Co3NiTi2 (Amm2)

This crystal was derived from Co3NiAl2 (Amm2; itself made from Al by substitution) by replacing Al by Ti.

How was it computed?
Structure relaxed by PBEsol in the program VASP. Relaxed separately: the machine-learned potential SevenNet-l3i5.

Computing times, on virtual CPUs of a shared server
Method | k-points | One run
PBEsol (VASP) | 9×13×13 | 1.8 min on 4 CPUs
SevenNet-l3i5 | n/a | under 1 s on 1 CPU
One run is the wall time to compute the 6-atom cell from scratch, at fixed geometry with those k-points, plus any analysis of its bands, orbitals and charges, which differs between methods.

The cell's proportions changed by 34% as it relaxed. The density of states is a broadened average over interpolated bands, and can be 20% or more from the value at the Fermi level itself. The properties listed below are for a state with no moment on Co or Ni.

What does the calculation predict?
Property | PBEsol | SevenNet-l3i5
Formation energy (eV/atom) | −0.313 | −0.367
Volume per atom (Å³) | 11.63 | 12.26
Bulk modulus (GPa) | n/a | 192
Density of states at E_F (states/eV per atom) | 1.14 | n/a

It has no band gap in PBEsol, and the states at the Fermi level are mainly Co d. The force field EAM disagrees on the bulk modulus, giving 142 GPa.

What is known of its stability?
At 0 K, SevenNet-l3i5 finds no imaginary vibration in a supercell of 48 atoms.

Where are the atoms?
data_Co3NiTi2
_symmetry_space_group_name_H-M 'Amm2'
_symmetry_Int_Tables_number 38
_cell_length_a 3.626
_cell_length_b 3.527
_cell_length_c 10.912
_cell_angle_alpha 90
_cell_angle_beta 90
_cell_angle_gamma 90
loop_
_atom_site_label
_atom_site_fract_x
_atom_site_fract_y
_atom_site_fract_z
Ti1 0.5 0 0.516
Ti2 0 0 0.3164
Co1 0 0 0.0028
Co2 0 0 0.6668
Co3 0.5 0 0.1677
Ni1 0.5 0 0.8302